Relaxed structures: SiGe

In strained SiGe, one Ge atom in 16 was replaced by P, As or Sb. All runs used one cell of 32 atoms, in which the atoms and the lattice normal to the strained plane relaxed.

SiGe (Imm2), under +1.2% of biaxial strain in the (110) plane, relaxed in PBEsol (GPAW):
{"group": "Imm2", "cell": {"a": 3.913, "b": 3.963, "c": 5.604}, "sites": [["Ge", "2b", 0, 0.5, 0.2508], ["Si", "2a", 0, 0, 0.4992]]}

P substituting for Ge in SiGe (Imm2), under +1.2% of biaxial strain in the (110) plane, 1 in 16, relaxed in PBEsol (GPAW):
{"group": "Fmm2", "cell": {"a": 15.526, "b": 15.851, "c": 11.209}, "sites": [["Ge", "4a", 0, 0, 0.5009], ["Ge", "8b", 0.25, 0.25, 0.0007], ["Ge", "8c", 0, 0.2491, 0.9992], ["Ge", "8d", 0.2487, 0, 0.0025], ["Ge", "16e", 0.1235, 0.1253, 0.752], ["Ge", "16e", 0.1252, 0.1236, 0.2495], ["P", "4a", 0, 0, 0.001], ["Si", "8c", 0, 0.1225, 0.1212], ["Si", "8c", 0, 0.1259, 0.6236], ["Si", "8d", 0.122, 0, 0.8771], ["Si", "8d", 0.126, 0, 0.3745], ["Si", "16e", 0.1247, 0.2492, 0.3733], ["Si", "16e", 0.2492, 0.1248, 0.6253]]}

As substituting for Ge in SiGe (Imm2), under +1.2% of biaxial strain in the (110) plane, 1 in 16, relaxed in PBEsol (GPAW):
{"group": "Fmm2", "cell": {"a": 15.599, "b": 15.851, "c": 11.209}, "sites": [["As", "4a", 0, 0, 0.0011], ["Ge", "4a", 0, 0, 0.5007], ["Ge", "8b", 0.25, 0.25, 0.0007], ["Ge", "8c", 0, 0.2497, 0.499], ["Ge", "8d", 0.2499, 0, 0.0021], ["Ge", "16e", 0.1242, 0.1258, 0.7506], ["Ge", "16e", 0.1258, 0.1243, 0.2506], ["Si", "8c", 0, 0.1252, 0.6239], ["Si", "8c", 0, 0.1272, 0.1258], ["Si", "8d", 0.1253, 0, 0.3747], ["Si", "8d", 0.1264, 0, 0.8728], ["Si", "16e", 0.1251, 0.2496, 0.3741], ["Si", "16e", 0.2496, 0.125, 0.6247]]}

Sb substituting for Ge in SiGe (Imm2), under +1.2% of biaxial strain in the (110) plane, 1 in 16, relaxed in PBEsol (GPAW):
{"group": "Fmm2", "cell": {"a": 15.71, "b": 15.851, "c": 11.209}, "sites": [["Ge", "4a", 0, 0, 0.5004], ["Ge", "8b", 0.25, 0.25, 0.0005], ["Ge", "8c", 0, 0.2478, 0.4988], ["Ge", "8d", 0.248, 0, 0.5017], ["Ge", "16e", 0.1253, 0.1268, 0.7482], ["Ge", "16e", 0.1268, 0.1254, 0.2526], ["Sb", "4a", 0, 0, 0.0008], ["Si", "8c", 0, 0.1241, 0.6242], ["Si", "8c", 0, 0.1336, 0.133], ["Si", "8d", 0.1242, 0, 0.375], ["Si", "8d", 0.1333, 0, 0.8662], ["Si", "16e", 0.1257, 0.2498, 0.8754], ["Si", "16e", 0.2497, 0.1256, 0.1238]]}
